Relaxed structures: MnS

Films of MnS with (001) faces were cut to different thicknesses. Each has the bulk's composition, and bare surfaces. The in-plane lattice was held at the bulk's, and all atoms relaxed.

The (001) surface of MnS (Fm-3m), 7.4 Å film, spin-polarized, not the ground state, relaxed in PBEsol (VASP):
6
Lattice="3.5002 0 0 0 3.5002 0 0 0 17.9501" pbc="T T F"
S 0 0 6.304
Mn 1.75 1.75 6.509
Mn 0 0 8.975
S 1.75 1.75 8.975
Mn 1.75 1.75 11.441
S 0 0 11.647

The (001) surface of MnS (Fm-3m), 9.9 Å film, spin-polarized, not the ground state, relaxed in PBEsol (VASP):
8
Lattice="3.5002 0 0 0 3.5002 0 0 0 20.4252" pbc="T T F"
S 0 0 6.389
Mn 1.75 1.75 6.619
Mn 0 0 8.846
S 1.75 1.75 9.047
S 0 0 11.378
Mn 1.75 1.75 11.579
Mn 0 0 13.806
S 1.75 1.75 14.036

The (001) surface of MnS (Fm-3m), 12.4 Å film, spin-polarized, not the ground state, relaxed in PBEsol (VASP):
10
Lattice="3.5002 0 0 0 3.5002 0 0 0 22.9002" pbc="T T F"
S 0 0 6.431
Mn 1.75 1.75 6.642
Mn 0 0 8.904
S 1.75 1.75 9.065
S 0 0 11.45
Mn 1.75 1.75 11.45
S 1.75 1.75 13.835
Mn 0 0 13.996
Mn 1.75 1.75 16.258
S 0 0 16.469

The (001) surface of MnS (Fm-3m), 14.9 Å film, spin-polarized, not the ground state, relaxed in PBEsol (VASP):
12
Lattice="3.5002 0 0 0 3.5002 0 0 0 25.3753" pbc="T T F"
S 0 0 6.39
Mn 1.75 1.75 6.623
Mn 0 0 8.888
S 1.75 1.75 9.064
S 0 0 11.462
Mn 1.75 1.75 11.479
Mn 0 0 13.896
S 1.75 1.75 13.913
S 0 0 16.312
Mn 1.75 1.75 16.487
Mn 0 0 18.752
S 1.75 1.75 18.986
